Relaxed structures: BeF2

The amount of Li in BeF2 was varied, by putting it in place of one Be atom in cells of 54, 27 and 18 atoms. In each cell the atoms and the lattice relaxed.

BeF2 (P3121), relaxed in PBEsol (GPAW):
{"group": "P3_121", "cell": {"a": 4.768, "c": 5.213}, "sites": [["Be", "3a", 0, 0.4664, "2/3"], ["F", "6c", 0.1399, 0.7261, 0.4473]]}

Li substituting for Be in BeF2 (P3121), 5.56% Li, spin-polarized, relaxed in PBE (our DFT code):
54
Lattice="7.2679 4.2776 -0.0096 7.2679 -4.2776 0.0096 0 0.0237 -10.6668" pbc="T T T"
Be 6.119 2.243 -10.627
F 3.225 -0.78 -10.148
F 8.055 -0.535 -10.053
F 12.903 -0.709 -9.945
F 8.463 -2.955 -9.651
F 11.083 1.052 -9.626
F 6.256 1.138 -9.519
Li 2.191 0.02 -8.889
Be 7.151 0.02 -8.889
Be 12 0.02 -8.889
F 6.256 -1.098 -8.26
F 11.083 -1.013 -8.152
F 8.463 2.995 -8.127
F 12.903 0.749 -7.834
F 8.055 0.574 -7.725
F 3.225 0.82 -7.63
Be 6.119 -2.204 -7.151
Be 3.697 2.159 -7.058
Be 8.526 1.915 -7.047
F 7.502 -2.438 -6.443
F 9.953 1.748 -6.424
F 5.109 1.939 -6.422
F 5.079 -1.754 -6.061
F 9.912 -1.677 -5.959
F 7.568 2.336 -5.878
Be 3.723 -2.062 -5.336
Be 8.521 -2.04 -5.32
Be 6.131 2.219 -5.287
F 3.225 -0.78 -4.581
F 7.994 -0.767 -4.567
F 13.009 -0.727 -4.575
F 8.699 -3.239 -4.323
F 6.144 1.029 -4.277
F 11.188 1.052 -4.304
Be 2.331 0.008 -3.556
Be 7.081 0.008 -3.556
Be 12.08 0.008 -3.556
F 6.144 -1.013 -2.834
F 11.188 -1.036 -2.807
F 8.699 3.255 -2.789
F 13.009 0.743 -2.537
F 3.225 0.796 -2.53
F 7.994 0.783 -2.544
Be 6.131 -2.203 -1.824
Be 3.723 2.078 -1.775
Be 8.521 2.055 -1.791
F 7.568 -2.321 -1.234
F 9.912 1.693 -1.153
F 5.079 1.77 -1.05
F 5.109 -1.923 -0.69
F 9.953 -1.732 -0.687
F 7.502 2.454 -0.668
Be 3.697 -2.143 -0.054
Be 8.526 -1.899 -0.064

Li substituting for Be in BeF2 (P3121), 11.1% Li, spin-polarized, relaxed in PBE (our DFT code):
27
Lattice="4.942 -0.0357 5.374 -2.3956 4.4692 5.2757 -2.3797 -4.515 5.3203" pbc="T T T"
Be -1.163 2.116 3.396
F 0.208 1.769 4.075
F 0.287 -1.896 4.78
Be 1.277 2.111 5.167
Be -1.177 -1.991 5.407
F 1.64 0.812 5.947
F 3.428 -0.998 6.133
F -1.465 -0.68 6.21
F -1.141 -3.233 6.285
Be 2.485 -0.046 6.943
Be -2.458 -0.014 7.221
F -3.394 -1.104 7.842
F 1.5 -0.89 7.814
F 3.349 0.882 7.862
F -0.911 3.093 7.992
F 1.093 -3.414 8.135
F -1.641 0.663 8.379
Be 1.398 -2.089 8.816
Be -1.075 1.958 9.03
F 2.737 -2.155 9.619
F 0.183 -1.817 9.803
F 0.251 1.637 9.784
F 2.708 2.32 9.885
Be 1.411 2.115 10.731
F -1.589 -1.288 11.443
F 1.639 1.027 11.837
Li -2.472 0.016 12.446

Li substituting for Be in BeF2 (P3121), 16.7% Li, spin-polarized, relaxed in PBE (our DFT code):
18
Lattice="4.8467 0 0 -2.4233 4.2357 -0.0388 0 -0.083 11.725" pbc="T T T"
F 1.493 0.991 0.631
F 0.8 3.253 0.599
Li 2.334 -0.014 1.954
F -0.93 3.217 3.238
F 3.223 0.955 3.27
Be -1.15 2.059 4.25
F 0.186 1.687 4.973
F 2.619 2.396 5.33
Be 1.246 2.134 6.031
F 0.781 3.462 6.718
F 1.399 1.005 7.104
Be 2.303 -0.055 7.817
F -1.024 3.12 8.49
F 3.204 0.663 8.876
Be -1.177 1.991 9.564
F 0.196 1.729 10.264
F 2.609 2.438 10.622
Be 1.274 2.066 11.345

Li substituting for Be in BeF2 (P3121), 16.7% Li, spin-polarized, relaxed in PBEsol (GPAW):
18
Lattice="4.7662 0 0 -2.3831 4.1457 -0.0563 0 -0.1297 11.7221" pbc="T T T"
F 0.739 3.23 0.513
F 1.448 0.993 0.592
Li 2.238 -0.022 1.954
F 3.122 0.873 3.338
F -0.936 3.109 3.259
Be -1.099 1.964 4.299
F 0.278 1.581 4.936
F 2.671 2.321 5.45
Be 1.246 2.098 6.053
F 0.721 3.464 6.619
F 1.307 1.045 7.213
Be 2.206 -0.086 7.815
F -1.076 2.928 8.36
F 3.104 0.509 8.954
Be -1.137 1.875 9.52
F 0.288 1.652 10.123
F 2.661 2.392 10.637
Be 1.284 2.009 11.274

Li substituting for Be in BeF2 (P3121), 16.7% Li, spin-polarized, relaxed in r2SCAN (our DFT code):
18
Lattice="4.6921 0 0 -2.346 4.0896 -0.065 0 -0.1549 11.4906" pbc="T T T"
F 0.714 3.216 0.493
F 1.41 1.005 0.606
Li 2.174 -0.026 1.915
F -0.936 3.033 3.159
F 3.06 0.822 3.272
Be -1.072 1.908 4.199
F 0.301 1.541 4.804
F 2.656 2.271 5.352
Be 1.236 2.058 5.923
F 0.701 3.41 6.463
F 1.273 1.023 7.075
Be 2.157 -0.103 7.66
F -1.073 2.86 8.18
F 3.047 0.473 8.793
Be -1.11 1.825 9.333
F 0.31 1.612 9.904
F 2.647 2.342 10.452
Be 1.274 1.975 11.057
